Relaxed structures: Ag2CdSiS2Se2

In Ag2CdSiS2Se2, every Si atom was replaced by Ge or Sn. Each began in the structure of Ag2CdSiS2Se2, and the atoms and the lattice relaxed within its symmetry.

Ag2CdSiS2Se2 (Fmm2), relaxed in r2SCAN:
{"group": "Fmm2", "cell": {"a": 7.944, "b": 8.165, "c": 11.809}, "sites": [["Ag", "8b", 0.25, 0.25, 0.0004], ["Cd", "4a", 0, 0, 0.236], ["S", "8d", 0.2168, 0, 0.6251], ["Se", "8c", 0, 0.2212, 0.852], ["Si", "4a", 0, 0, 0.7334]]}

Ag2CdGeS2Se2 (Fmm2), relaxed in r2SCAN:
{"group": "Fmm2", "cell": {"a": 8.023, "b": 8.248, "c": 11.926}, "sites": [["Ag", "8b", 0.25, 0.25, 0.0008], ["Cd", "4a", 0, 0, 0.234], ["Ge", "4a", 0, 0, 0.7353], ["S", "8d", 0.2236, 0, 0.6214], ["Se", "8c", 0, 0.229, 0.8555]]}

Ag2CdGeS2Se2 (Fmm2), held on the lattice of Ag2CdSiS2Se2, relaxed in r2SCAN:
{"group": "Fmm2", "cell": {"a": 7.944, "b": 8.165, "c": 11.809}, "sites": [["Ag", "8b", 0.25, 0.25, 0.0009], ["Cd", "4a", 0, 0, 0.2333], ["Ge", "4a", 0, 0, 0.7356], ["S", "8d", 0.224, 0, 0.6208], ["Se", "8c", 0, 0.2299, 0.856]]}

Ag2CdGeS2Se2 (Fmm2), held on the lattice of Ag2CdSiS2Se2, relaxed in PBEsol:
{"group": "Fmm2", "cell": {"a": 7.893, "b": 8.12, "c": 11.574}, "sites": [["Ag", "8b", 0.25, 0.25, 0.0017], ["Cd", "4a", 0, 0, 0.2326], ["Ge", "4a", 0, 0, 0.7358], ["S", "8d", 0.2261, 0, 0.6178], ["Se", "8c", 0, 0.2323, 0.8585]]}
